Relaxed structures: Y2Au2In

In Y2Au2In, every Au atom was replaced by Zn or Hg. Each began in the structure of Y2Au2In, and the atoms and the lattice relaxed within its symmetry.

Y2Au2In (P4/mbm), relaxed in r2SCAN (VASP):
{"group": "P4/mbm", "cell": {"a": 7.839, "c": 3.815}, "sites": [["Au", "4h", 0.129, 0.371, 0.5], ["In", "2b", 0, 0, 0.5], ["Y", "4g", 0.1699, 0.6699, 0]]}

Y2Au2In (P4/mbm), relaxed in PBEsol (Quantum ESPRESSO):
{"group": "P4/mbm", "cell": {"a": 7.771, "c": 3.758}, "sites": [["Au", "4h", 0.1288, 0.3712, 0.5], ["In", "2b", 0, 0, 0.5], ["Y", "4g", 0.17, 0.67, 0]]}

Y2Hg2In (P4/mbm), relaxed in PBEsol (Quantum ESPRESSO):
{"group": "P4/mbm", "cell": {"a": 7.884, "c": 3.958}, "sites": [["Hg", "4h", 0.1291, 0.3709, 0.5], ["In", "2b", 0, 0, 0.5], ["Y", "4g", 0.1716, 0.6716, 0]]}

Y2Zn2In (P4/mbm), held on the lattice of Y2Au2In, relaxed in r2SCAN (VASP):
{"group": "P4/mbm", "cell": {"a": 7.84, "c": 3.815}, "sites": [["In", "2b", 0, 0, 0.5], ["Y", "4g", 0.1754, 0.6754, 0], ["Zn", "4h", 0.1177, 0.3823, 0.5]]}

Y2Zn2In (P4/mbm), held on the lattice of Y2Au2In, relaxed in PBEsol (Quantum ESPRESSO):
{"group": "P4/mbm", "cell": {"a": 7.771, "c": 3.758}, "sites": [["In", "2b", 0, 0, 0.5], ["Y", "4g", 0.1756, 0.6756, 0], ["Zn", "4h", 0.1181, 0.3819, 0.5]]}
